Crystal record: GdCo4C (P6/mmm)

The starting structure is that of GdCo4B (P6/mmm), with B replaced by C.

VASP relaxed the atoms and the lattice in PBE+U, with PBE PAW potentials (C, Co, Gd), a 520 eV cutoff, Gaussian smearing of 0.1 eV, U = 6 eV on Gd f and 6×6×4 k-points along the computed cell's own vectors. The spins are collinear and spin–orbit coupling is left out, so no moment has an orbital part. An atom's moment is the part within a sphere round it, so the atoms' moments needn't add up to the cell's. In a test, such moments on V to Ni lay typically 0.2 to 0.4 μB from measured ordered moments. In a test, a search of spin orders like the one below ended with antiparallel spins for three in four known antiferromagnets, and with parallel ones for seven in eight ferromagnets.

Computing times, on virtual CPUs of a shared Intel Xeon server
Method | k-points | Work | Runs | Total CPU time
PBE+U (VASP) | 6×6×4 | 1 cell of 12 atoms, relaxed | 6 | 4.9 h
A total includes any relaxation, mostly from another method's geometry, and further runs for band edges, spin states, other properties or references, whose cells and meshes can differ.

A machine-learned potential finds that the relaxed structure, once disturbed, distorts and gains about 6 meV per atom or more. The PBE+U formation energy is against the pure elements, each relaxed by the same method, and has no fitted corrections. In a test on known compounds, such values lay typically 0.05 eV per atom from measured enthalpies, and over 0.18 in one case of ten. It doesn't show whether the crystal is stable against other compounds.

Property | Method and value
Net spin moment of the 12-atom cell | PBE+U gives 8.30 μB
Formation energy | PBE+U gives −0.129 eV/atom
Volume | PBE+U gives 12.21 Å³ per atom

In PBE+U the state given has antiparallel spins that don't cancel, and no gap or one of under 0.1 eV. Its spins started with sizes of 2.5 μB on Co and 7 μB on Gd. The crystal was first relaxed from a start with the spin of Gd opposed to those of the 3d metals, and two other patterns of signs were then tried at that geometry. The first state is the one given. The nearest other had antiparallel spins that don't cancel, with a net moment of 5.69 μB for this cell, and lay 13 meV per atom of Co or Gd above it. An order that wasn't tried may lie lower. The relaxation kept the symmetry of the atoms and their starting spins. Any distortions of under 0.02 Å were then averaged out.

The crystal is hexagonal, P6/mmm (No. 191), with a = 5.036 Å, c = 6.672 Å. These and the sites are of the conventional cell, and the computed one has 12 atoms.

Element | Site | Position | Spin moment in PBE+U (μB)
C | 2d | 1/3, 2/3, 1/2 | 0.02
Co | 2c | 1/3, 2/3, 0 | −1.67
Co | 6i | 0, 1/2, 0.3026 | −0.56
Gd | 1b | 0, 0, 1/2 | 6.98
Gd | 1a | 0, 0, 0 | 7.00